Hexagonal RbKNaBi from first principles

RbKNaBi was derived from RbKNaSb (P-3m1) by relaxing it anew from a structure of space group P63mc, then replacing Sb by Bi.

The geometry is from r2SCAN (VASP, 450 eV cutoff) under symmetry constraints. Values from PBEsol (GPAW), the machine-learned potential PET-MAD-S 1.6 and rSCAN (GPAW) follow a separate relaxation.

Computing times, on virtual CPUs of a shared Intel Xeon server
Method | k-points | One run
r2SCAN (VASP) | 5×5×2 | not given
PBEsol (GPAW) | 5×5×2 | 2.2 min on 2 CPUs
rSCAN (GPAW) | 5×5×2 | 15 min on 8 CPUs
HSE06 (our DFT code) | 3×3×1 | not given
HSEsol (our DFT code) | 3×3×1 | not given
PET-MAD-S 1.6 | n/a | under 1 s on 1 CPU
One run is the wall time to compute the 8-atom cell from scratch, at fixed geometry with those k-points, plus any analysis of its bands, orbitals and charges, which differs between methods.

Spin-orbit coupling is left out of the properties listed below, though the crystal holds Bi. Optical values are for the mean permittivity over polarisations, from direct transitions, broadened by 0.1 eV or more, and lack excitons, local fields and phonons. They have a k-mesh of their own (8×8×4), which can leave them a few per cent off. The onset of absorption is not the band gap. In tests on known crystals, it was typically 23% too low in PBEsol and 8% too low in r2SCAN.

The crystal is hexagonal (P63mc). Its primitive cell in POSCAR format:
RbKNaBi
1.0
5.7716 0 0
-2.8858 4.9984 0
0 0 11.5592
Na K Rb Bi
2 2 2 2
Direct
0 0 0.1696
0 0 0.6696
0.3333 0.6667 0.3271
0.6667 0.3333 0.8271
0.3333 0.6667 0.0003
0.6667 0.3333 0.5003
0.3333 0.6667 0.6666
0.6667 0.3333 0.1666

Band gap (eV): r2SCAN gives 0.33, PBEsol gives 0.00, rSCAN gives 0.24
Formation energy (eV/atom): r2SCAN gives −0.517, PBEsol gives −0.393, PET-MAD-S 1.6 gives −0.531, rSCAN gives −0.493
Volume per atom (Å³): r2SCAN gives 41.68, PBEsol gives 40.65, PET-MAD-S 1.6 gives 42.04, rSCAN gives 42.12
Onset of strong absorption (10 per μm), in eV: r2SCAN gives 1.75
Reflectance at 589 nm (%): r2SCAN gives 38.4, PBEsol gives 36.9
Refractive index at 589 nm: r2SCAN gives 3.28, PBEsol gives 2.39

In r2SCAN the valence edge is mainly Bi p; the conduction edge is mainly Bi s and Na s. Local-orbital rev-vdW-DF2 in the program CP2K has no result, as it failed a test of convergence.

At 0 K, PBEsol finds no imaginary vibration at the zone centre.